Tetragonal KAlSe2 from first principles

KAlSe2 was modelled from AgInSe2 (I-42d) by replacing Ag by K, then replacing In by Al.

HSE06: hybrid DFT (VASP), gave the structure
r2SCAN: meta-GGA DFT (VASP), relaxed for itself
RPA@r2SCAN: random-phase approximation (VASP), at the HSE06 geometry

Computing times, on virtual CPUs of a shared Intel Xeon server
Method | k-points | One run
HSE06 (VASP) | 3×3×3 | not given
r2SCAN (VASP) | 4×4×4 | not given
MS2 (GPAW) | 4×4×4 | 3.9 min on 2 CPUs
DD-r2SCANH (VASP) | 3×3×3 | not given
RPA@r2SCAN (VASP) | n/a | not given
One run is the wall time to compute the 8-atom cell from scratch, at fixed geometry with those k-points, plus any analysis of its bands, orbitals and charges, which differs between methods. One run of DD-r2SCANH (VASP) leaves out the run for its permittivity. Semilocal runs correct the energies, forces and stresses of HSE06 (VASP) for a coarse k-mesh, and a single run's time leaves them out. The RPA's time for a cell covers about twenty starts of its program, on the primitive cell and several k-meshes, which count as one run.

The RPA's numerical error is about 5 meV per atom in a crystal with a clear gap and 15 in one without, or at times three times that, so it doesn't resolve smaller differences. The HSE06 k-mesh is coarse, which can put its gap about 0.05 eV off.

Property | Method and value
Band gap (eV) | HSE06 gives 3.76, r2SCAN gives 3.38
Formation energy (eV/atom) | HSE06 gives −1.252, r2SCAN gives −1.304, RPA@r2SCAN gives −1.342
Volume per atom (Å³) | HSE06 gives 29.07, r2SCAN gives 28.67
Harmonic-mean electron mass (m_e) | HSE06 gives 0.266, r2SCAN gives 0.277
Harmonic-mean hole mass (m_e) | HSE06 gives 0.79, r2SCAN gives 0.79

In HSE06 the gap is direct; the valence edge is mainly Se p; the conduction edge is mainly Se s and Al s. LDA in the program VASP disagrees on the harmonic-mean hole mass, giving 0.59 m_e.

At 0 K, PBEsol in the program GPAW finds almost no stiffness against one strain, though PBEsol in the program VASP finds no imaginary vibration at the zone centre.

The crystal is tetragonal (I-42d). Its primitive cell in extended XYZ format, in Å:
8
Lattice="-3.595 3.595 4.4986 3.595 -3.595 4.4986 3.595 3.595 -4.4986" pbc="T T T"
Se 1.797 1.111 3.374
Se 4.706 1.797 1.125
Se 1.797 2.484 -1.125
Se -1.111 1.797 5.623
K 0 3.595 2.249
K 0 0 0
Al 3.595 0 2.249
Al 0 0 4.499

K has 4 Se at 3.27 Å; Al has 4 Se at 2.39 Å.